Relaxed structures: Ni3N

Films of Ni3N with (11-20) faces were cut to different thicknesses. Each has the bulk's composition, and bare surfaces. The in-plane lattice was held at the bulk's, and all atoms relaxed.

The (11-20) surface of Ni3N (P6322), 4.5 Å film, relaxed in r2SCAN:
16
Lattice="7.9207 0 0 0 4.2399 0 0 0 16.8269" pbc="T T F"
Ni 0 2.12 6.713
Ni 2.764 2.097 6.776
Ni 5.156 2.143 6.776
N 1.393 1.067 7.214
N 6.528 3.173 7.214
Ni 0 0 7.889
Ni 5.272 0.085 7.96
Ni 2.649 4.155 7.96
Ni 1.311 2.035 8.866
Ni 3.96 2.12 8.938
Ni 6.609 2.205 8.866
N 5.353 1.053 9.613
N 2.567 3.187 9.613
Ni 3.96 0 10.114
Ni 6.725 0.023 10.051
Ni 1.196 4.217 10.051

The (11-20) surface of Ni3N (P6322), 4.5 Å film, relaxed in PBEsol:
16
Lattice="7.874 0 0 0 4.2395 0 0 0 16.8269" pbc="T T F"
Ni 0 2.12 6.727
Ni 2.749 2.088 6.789
Ni 5.125 2.151 6.789
N 1.381 1.051 7.204
N 6.493 3.189 7.204
Ni 0 0 7.891
Ni 5.245 0.086 7.967
Ni 2.629 4.154 7.967
Ni 1.308 2.034 8.86
Ni 3.937 2.12 8.936
Ni 6.566 2.206 8.86
N 5.318 1.069 9.623
N 2.556 3.171 9.623
Ni 6.686 0.031 10.038
Ni 1.188 4.208 10.038
Ni 3.937 0 10.1

The (11-20) surface of Ni3N (P6322), 6.8 Å film, relaxed in r2SCAN:
24
Lattice="7.9207 0 0 0 4.2399 0 0 0 19.0999" pbc="T T F"
Ni 0 2.12 6.677
Ni 2.746 2.128 6.773
Ni 5.175 2.111 6.773
N 1.381 1.086 7.198
N 6.54 3.154 7.198
Ni 0 0 7.895
Ni 5.301 0.029 7.984
Ni 2.62 4.211 7.984
Ni 1.253 2.087 8.835
Ni 6.668 2.153 8.835
Ni 3.96 2.12 8.86
N 5.336 1.06 9.55
N 2.585 3.18 9.55
Ni 3.96 0 10.239
Ni 1.253 0.033 10.265
Ni 6.668 4.207 10.265
Ni 2.62 2.149 11.116
Ni 5.301 2.091 11.116
Ni 0 2.12 11.205
N 1.381 1.034 11.902
N 6.54 3.206 11.902
Ni 5.175 0.009 12.327
Ni 2.746 4.231 12.327
Ni 0 0 12.423

The (11-20) surface of Ni3N (P6322), 6.8 Å film, relaxed in PBEsol:
24
Lattice="7.874 0 0 0 4.2395 0 0 0 19.0999" pbc="T T F"
Ni 0 2.12 6.693
Ni 2.727 2.124 6.788
Ni 5.147 2.115 6.788
N 1.366 1.074 7.2
N 6.508 3.166 7.2
Ni 0 0 7.919
Ni 5.27 0.025 7.995
Ni 2.604 4.214 7.995
Ni 1.252 2.086 8.839
Ni 6.622 2.154 8.839
Ni 3.937 2.12 8.864
N 5.302 1.06 9.55
N 2.572 3.18 9.55
Ni 3.937 0 10.235
Ni 1.252 0.034 10.261
Ni 6.622 4.205 10.261
Ni 2.604 2.145 11.105
Ni 5.27 2.095 11.105
Ni 0 2.12 11.181
N 1.366 1.046 11.9
N 6.508 3.193 11.9
Ni 5.147 0.005 12.312
Ni 2.727 4.235 12.312
Ni 0 0 12.407

The (11-20) surface of Ni3N (P6322), 9.1 Å film, relaxed in r2SCAN:
32
Lattice="7.9207 0 0 0 4.2399 0 0 0 21.3729" pbc="T T F"
Ni 0 2.12 6.673
Ni 2.748 2.128 6.761
Ni 5.173 2.112 6.761
N 1.381 1.085 7.196
N 6.54 3.155 7.196
Ni 0 0 7.888
Ni 5.294 0.027 7.975
Ni 2.627 4.213 7.975
Ni 1.27 2.099 8.818
Ni 3.96 2.12 8.847
Ni 6.651 2.14 8.818
N 5.314 1.054 9.538
N 2.607 3.186 9.538
Ni 1.284 0.011 10.284
Ni 3.96 0 10.294
Ni 6.636 4.229 10.284
Ni 0 2.12 11.079
Ni 2.676 2.131 11.089
Ni 5.245 2.109 11.089
N 1.353 1.066 11.835
N 6.567 3.174 11.835
Ni 0 0 12.525
Ni 5.23 0.02 12.555
Ni 2.691 4.219 12.555
Ni 1.334 2.093 13.398
Ni 6.587 2.147 13.398
Ni 3.96 2.12 13.485
N 5.341 1.035 14.177
N 2.58 3.205 14.177
Ni 1.213 0.008 14.612
Ni 6.708 4.232 14.612
Ni 3.96 0 14.7

The (11-20) surface of Ni3N (P6322), 9.1 Å film, relaxed in PBEsol:
32
Lattice="7.874 0 0 0 4.2395 0 0 0 21.3729" pbc="T T F"
Ni 0 2.12 6.696
Ni 2.728 2.122 6.781
Ni 5.146 2.117 6.781
N 1.366 1.072 7.205
N 6.508 3.167 7.205
Ni 0 0 7.922
Ni 5.263 0.023 7.995
Ni 2.611 4.216 7.995
Ni 1.27 2.095 8.83
Ni 6.604 2.144 8.83
Ni 3.937 2.12 8.858
N 5.278 1.056 9.547
N 2.596 3.184 9.547
Ni 1.279 0.007 10.284
Ni 3.937 0 10.303
Ni 6.595 4.232 10.284
Ni 0 2.12 11.07
Ni 2.658 2.127 11.089
Ni 5.216 2.113 11.089
N 1.341 1.064 11.826
N 6.533 3.176 11.826
Ni 0 0 12.515
Ni 5.207 0.025 12.543
Ni 2.667 4.215 12.543
Ni 1.326 2.096 13.378
Ni 6.548 2.143 13.378
Ni 3.937 2.12 13.451
N 5.303 1.047 14.168
N 2.571 3.192 14.168
Ni 1.209 0.002 14.592
Ni 6.665 4.237 14.592
Ni 3.937 0 14.677

The (11-20) surface of Ni3N (P6322), 11.4 Å film, relaxed in r2SCAN:
40
Lattice="7.9207 0 0 0 4.2399 0 0 0 23.646" pbc="T T F"
Ni 0 2.12 6.66
Ni 2.749 2.126 6.754
Ni 5.172 2.114 6.754
N 1.38 1.084 7.187
N 6.541 3.156 7.187
Ni 0 0 7.877
Ni 5.293 0.029 7.968
Ni 2.627 4.211 7.968
Ni 1.272 2.099 8.809
Ni 3.96 2.12 8.841
Ni 6.649 2.141 8.809
N 5.312 1.052 9.532
N 2.609 3.187 9.532
Ni 1.282 0.012 10.278
Ni 3.96 0 10.303
Ni 6.639 4.228 10.278
Ni 0 2.12 11.054
Ni 2.656 2.119 11.072
Ni 5.265 2.121 11.072
N 1.325 1.06 11.823
N 6.596 3.18 11.823
Ni 0 0 12.592
Ni 2.656 0.001 12.574
Ni 5.265 4.239 12.574
Ni 3.96 2.12 13.343
Ni 1.282 2.108 13.368
Ni 6.639 2.132 13.368
N 5.312 1.067 14.114
N 2.609 3.172 14.114
Ni 1.272 0.021 14.837
Ni 3.96 0 14.805
Ni 6.649 4.219 14.837
Ni 2.627 2.149 15.678
Ni 5.293 2.091 15.678
Ni 0 2.12 15.769
N 1.38 1.036 16.459
N 6.541 3.204 16.459
Ni 5.172 0.006 16.892
Ni 2.749 4.234 16.892
Ni 0 0 16.986

The (11-20) surface of Ni3N (P6322), 11.4 Å film, relaxed in PBEsol:
40
Lattice="7.874 0 0 0 4.2395 0 0 0 23.646" pbc="T T F"
Ni 0 2.12 6.689
Ni 2.729 2.121 6.782
Ni 5.145 2.119 6.782
N 1.365 1.072 7.204
N 6.509 3.168 7.204
Ni 0 0 7.916
Ni 5.262 0.025 7.995
Ni 2.612 4.215 7.995
Ni 1.272 2.095 8.826
Ni 6.602 2.144 8.826
Ni 3.937 2.12 8.858
N 5.278 1.054 9.548
N 2.596 3.186 9.548
Ni 1.275 0.01 10.288
Ni 3.937 0 10.315
Ni 6.599 4.23 10.288
Ni 0 2.12 11.054
Ni 2.638 2.119 11.08
Ni 5.236 2.12 11.08
N 1.314 1.06 11.823
N 6.56 3.18 11.823
Ni 0 0 12.592
Ni 2.638 0.001 12.566
Ni 5.236 4.239 12.566
Ni 3.937 2.12 13.331
Ni 1.275 2.11 13.358
Ni 6.599 2.129 13.358
N 5.278 1.066 14.098
N 2.596 3.173 14.098
Ni 1.272 0.025 14.82
Ni 3.937 0 14.787
Ni 6.602 4.215 14.82
Ni 0 2.12 15.73
Ni 2.612 2.145 15.651
Ni 5.262 2.095 15.651
N 1.365 1.048 16.442
N 6.509 3.192 16.442
Ni 5.145 0.001 16.864
Ni 2.729 4.239 16.864
Ni 0 0 16.957
